Relaxed structures: ScRh3Si7

In ScRh3Si7, one Si atom in 28 (9-fold site) was replaced by Al, Ga or Sn. All runs used one cell of 44 atoms, in which the atoms and the lattice relaxed.

Al substituting for Si (9-fold site) in ScRh3Si7 (R-3c), 1 in 28, relaxed in r2SCAN:
{"group": "R32", "cell": {"a": 7.538, "c": 39.28}, "sites": [["Al", "3a", 0, 0, 0], ["Rh", "9d", 0, 0.6672, 0], ["Rh", "9e", 0, 0.6771, 0.5], ["Rh", "18f", 0.0006, 0.3234, 0.7504], ["Sc", "6c", 0, 0, 0.1245], ["Sc", "6c", 0, 0, 0.3748], ["Si", "3b", 0, 0, 0.5], ["Si", "6c", 0, 0, 0.2504], ["Si", "18f", 0.0063, 0.2, 0.3064], ["Si", "18f", 0.0113, 0.8094, 0.5567], ["Si", "18f", 0.0116, 0.2015, 0.8068], ["Si", "18f", 0.0122, 0.8096, 0.0563]]}

Al substituting for Si (9-fold site) in ScRh3Si7 (R-3c), 1 in 28, relaxed in PBEsol:
{"group": "R32", "cell": {"a": 7.5, "c": 39.21}, "sites": [["Al", "3b", 0, 0, 0.5], ["Rh", "9d", 0, 0.6776, 0], ["Rh", "9e", 0, 0.668, 0.5], ["Rh", "18f", 0.0006, 0.3228, 0.2504], ["Sc", "6c", 0, 0, 0.1252], ["Sc", "6c", 0, 0, 0.3754], ["Si", "3a", 0, 0, 0], ["Si", "6c", 0, 0, 0.2495], ["Si", "18f", 0.0068, 0.203, 0.8066], ["Si", "18f", 0.0117, 0.8067, 0.0568], ["Si", "18f", 0.0119, 0.2042, 0.3069], ["Si", "18f", 0.0127, 0.8073, 0.5565]]}

Ga substituting for Si (9-fold site) in ScRh3Si7 (R-3c), 1 in 28, relaxed in r2SCAN:
{"group": "R32", "cell": {"a": 7.542, "c": 39.26}, "sites": [["Ga", "3b", 0, 0, 0.5], ["Rh", "9d", 0, 0.6771, 0], ["Rh", "9e", 0, 0.6661, 0.5], ["Rh", "18f", 0.0006, 0.3231, 0.2503], ["Sc", "6c", 0, 0, 0.1251], ["Sc", "6c", 0, 0, 0.3756], ["Si", "3a", 0, 0, 0], ["Si", "6c", 0, 0, 0.2497], ["Si", "18f", 0.0065, 0.199, 0.8064], ["Si", "18f", 0.0115, 0.8094, 0.0567], ["Si", "18f", 0.0115, 0.2014, 0.3068], ["Si", "18f", 0.0121, 0.8087, 0.5564]]}

Ga substituting for Si (9-fold site) in ScRh3Si7 (R-3c), 1 in 28, relaxed in PBEsol:
{"group": "R32", "cell": {"a": 7.504, "c": 39.186}, "sites": [["Ga", "3b", 0, 0, 0.5], ["Rh", "9d", 0, 0.6776, 0], ["Rh", "9e", 0, 0.667, 0.5], ["Rh", "18f", 0.0005, 0.3226, 0.2503], ["Sc", "6c", 0, 0, 0.1251], ["Sc", "6c", 0, 0, 0.3755], ["Si", "3a", 0, 0, 0], ["Si", "6c", 0, 0, 0.2497], ["Si", "18f", 0.007, 0.2021, 0.8066], ["Si", "18f", 0.0118, 0.8067, 0.0569], ["Si", "18f", 0.0118, 0.2042, 0.3069], ["Si", "18f", 0.0126, 0.8063, 0.5566]]}

Sn substituting for Si (9-fold site) in ScRh3Si7 (R-3c), 1 in 28, relaxed in r2SCAN:
{"group": "R32", "cell": {"a": 7.577, "c": 39.34}, "sites": [["Rh", "9d", 0, 0.6606, 0], ["Rh", "9e", 0, 0.6778, 0.5], ["Rh", "18f", 0.0003, 0.3218, 0.7506], ["Sc", "6c", 0, 0, 0.125], ["Sc", "6c", 0, 0, 0.3752], ["Si", "3b", 0, 0, 0.5], ["Si", "6c", 0, 0, 0.2495], ["Si", "18f", 0.0053, 0.196, 0.3059], ["Si", "18f", 0.0114, 0.2011, 0.8071], ["Si", "18f", 0.0114, 0.8104, 0.5564], ["Si", "18f", 0.0117, 0.8007, 0.0584], ["Sn", "3a", 0, 0, 0]]}

Sn substituting for Si (9-fold site) in ScRh3Si7 (R-3c), 1 in 28, relaxed in PBEsol:
{"group": "R32", "cell": {"a": 7.541, "c": 39.233}, "sites": [["Rh", "9d", 0, 0.6781, 0], ["Rh", "9e", 0, 0.6612, 0.5], ["Rh", "18f", 0.0001, 0.3215, 0.2505], ["Sc", "6c", 0, 0, 0.1248], ["Sc", "6c", 0, 0, 0.3751], ["Si", "3a", 0, 0, 0], ["Si", "6c", 0, 0, 0.2504], ["Si", "18f", 0.0057, 0.1993, 0.8062], ["Si", "18f", 0.0117, 0.8078, 0.0565], ["Si", "18f", 0.0117, 0.2043, 0.3072], ["Si", "18f", 0.012, 0.7975, 0.5585], ["Sn", "3b", 0, 0, 0.5]]}
